Trigonal Nb3PtS8 from first principles

Nb3PtS8 was modelled from PtS2 (P-3m1) by replacing 75% of the Pt by Nb in an ordered pattern.

Method
rVV10: plane-wave DFT, gave the structure
HSE06+D3(BJ): hybrid DFT, relaxed for itself

Computing times, on virtual CPUs of a shared Intel Xeon server
Method | k-points | One run
rVV10 | 7×5×5 | 58 s on 1 CPU
r2SCAN+D3(BJ) | 7×5×5 | 52 s on 1 CPU
HSE06+D3(BJ) | 7×5×5 | 50 s on 6 CPUs
One run is the wall time to compute the 12-atom cell from scratch, at fixed geometry with those k-points, plus any analysis of its bands, orbitals and charges, which differs between methods.

A machine-learned potential finds that this structure, once disturbed, distorts and gains at least 27 meV per atom. The formation energy's elemental references include the S8 molecule. HSE06+D3(BJ): In tests on layered crystals, this functional made a layer's own lattice about 1% too small, and put the layers about 3% too close. HSE06+D3(BJ) tends to make a metal's bands too wide and its moments too large, so a GGA is often nearer to measurement. The density of states is a broadened average over interpolated bands, and can be 20% or more from the value at the Fermi level itself. The geometry comes from the rVV10 functional, which tends to make lattice constants too large, by up to about 3%.

Structure
data_Nb3PtS8
_symmetry_space_group_name_H-M 'P-3m1'
_symmetry_Int_Tables_number 164
_cell_length_a 6.961
_cell_length_b 6.961
_cell_length_c 5.779
_cell_angle_alpha 90
_cell_angle_beta 90
_cell_angle_gamma 120
loop_
_atom_site_label
_atom_site_fract_x
_atom_site_fract_y
_atom_site_fract_z
S1 0.1656 0.3311 0.2552
S2 0.6667 0.3333 0.2622
Nb1 0 0.5 0
Pt1 0 0 0

Properties
Property | Method and value
Formation energy (eV/atom) | rVV10 gives −0.882, HSE06+D3(BJ) gives −0.931
Volume per atom (Å³) | rVV10 gives 20.21, HSE06+D3(BJ) gives 17.99
Bulk modulus (GPa) | rVV10 gives 41, HSE06+D3(BJ) gives 53
Density of states within 0.4 eV of E_F (states/eV per atom) | rVV10 gives 0.63, HSE06+D3(BJ) gives 0.39

It has no band gap in rVV10, and the states at the Fermi level are mainly Nb d and S p. It has none in HSE06+D3(BJ) either. The tight-binding model GFN1-xTB disagrees on the density of states within 0.4 eV of E_F, giving 0.94 states/eV per atom.

Stability
At 0 K, rVV10 finds it unstable, with imaginary vibration at the zone centre (down to 120i cm⁻¹).